Relaxed structures: HfZr2NbO8

A uniaxial stress strained HfZr2NbO8 along [100]. Positive strain is tensile. Indices refer to the conventional cell of the ordered crystal (Pmm2). On the tetragonal axes of the simpler crystal in which Nb and Zr aren't told apart, [100] is of the type <100>. The atoms and the rest of the lattice relaxed, so that the only stress is the imposed one.

HfZr2NbO8 (Pmm2), -3% uniaxial strain along [100], relaxed in PBEsol (Quantum ESPRESSO):
{"group": "Pmm2", "cell": {"a": 3.455, "b": 3.623, "c": 10.257}, "sites": [["Hf", "1a", 0, 0, 0.0008], ["Nb", "1d", 0.5, 0.5, 0.251], ["O", "1b", 0, 0.5, 0.1507], ["O", "1b", 0, 0.5, 0.3949], ["O", "1b", 0, 0.5, 0.6461], ["O", "1b", 0, 0.5, 0.9031], ["O", "1c", 0.5, 0, 0.1057], ["O", "1c", 0.5, 0, 0.3459], ["O", "1c", 0.5, 0, 0.602], ["O", "1c", 0.5, 0, 0.8526], ["Zr", "1a", 0, 0, 0.4955], ["Zr", "1d", 0.5, 0.5, 0.7518]]}

HfZr2NbO8 (Pmm2), -1.5% uniaxial strain along [100], relaxed in PBEsol (Quantum ESPRESSO):
{"group": "Pmm2", "cell": {"a": 3.508, "b": 3.592, "c": 10.234}, "sites": [["Hf", "1a", 0, 0, 0.0018], ["Nb", "1d", 0.5, 0.5, 0.2502], ["O", "1b", 0, 0.5, 0.1515], ["O", "1b", 0, 0.5, 0.3943], ["O", "1b", 0, 0.5, 0.6469], ["O", "1b", 0, 0.5, 0.9025], ["O", "1c", 0.5, 0, 0.1049], ["O", "1c", 0.5, 0, 0.3462], ["O", "1c", 0.5, 0, 0.6009], ["O", "1c", 0.5, 0, 0.8532], ["Zr", "1a", 0, 0, 0.4963], ["Zr", "1d", 0.5, 0.5, 0.7512]]}

HfZr2NbO8 (Pmm2), +1.5% uniaxial strain along [100], relaxed in PBEsol (Quantum ESPRESSO):
{"group": "Pmm2", "cell": {"a": 3.533, "b": 3.615, "c": 10.202}, "sites": [["Hf", "1a", 0, 0, 0.9962], ["Nb", "1d", 0.5, 0.5, 0.7512], ["O", "1b", 0, 0.5, 0.146], ["O", "1b", 0, 0.5, 0.401], ["O", "1b", 0, 0.5, 0.6533], ["O", "1b", 0, 0.5, 0.8965], ["O", "1c", 0.5, 0, 0.0984], ["O", "1c", 0.5, 0, 0.3514], ["O", "1c", 0.5, 0, 0.6066], ["O", "1c", 0.5, 0, 0.8474], ["Zr", "1a", 0, 0, 0.5019], ["Zr", "1d", 0.5, 0.5, 0.25]]}

HfZr2NbO8 (Pmm2), +3% uniaxial strain along [100], relaxed in PBEsol (Quantum ESPRESSO):
{"group": "Pmm2", "cell": {"a": 3.505, "b": 3.668, "c": 10.193}, "sites": [["Hf", "1a", 0, 0, 0.9952], ["Nb", "1d", 0.5, 0.5, 0.7519], ["O", "1b", 0, 0.5, 0.1459], ["O", "1b", 0, 0.5, 0.4019], ["O", "1b", 0, 0.5, 0.6532], ["O", "1b", 0, 0.5, 0.8973], ["O", "1c", 0.5, 0, 0.0987], ["O", "1c", 0.5, 0, 0.3506], ["O", "1c", 0.5, 0, 0.6068], ["O", "1c", 0.5, 0, 0.8469], ["Zr", "1a", 0, 0, 0.501], ["Zr", "1d", 0.5, 0.5, 0.2506]]}

HfZr2NbO8 (Pmm2), +3% uniaxial strain along [100], other dimensions held, relaxed in PBEsol (Quantum ESPRESSO):
{"group": "Pmm2", "cell": {"a": 3.562, "b": 3.668, "c": 10.216}, "sites": [["Hf", "1a", 0, 0, 0.9957], ["Nb", "1d", 0.5, 0.5, 0.7515], ["O", "1b", 0, 0.5, 0.1479], ["O", "1b", 0, 0.5, 0.4029], ["O", "1b", 0, 0.5, 0.6552], ["O", "1b", 0, 0.5, 0.8983], ["O", "1c", 0.5, 0, 0.0966], ["O", "1c", 0.5, 0, 0.3496], ["O", "1c", 0.5, 0, 0.6048], ["O", "1c", 0.5, 0, 0.8457], ["Zr", "1a", 0, 0, 0.5015], ["Zr", "1d", 0.5, 0.5, 0.2503]]}
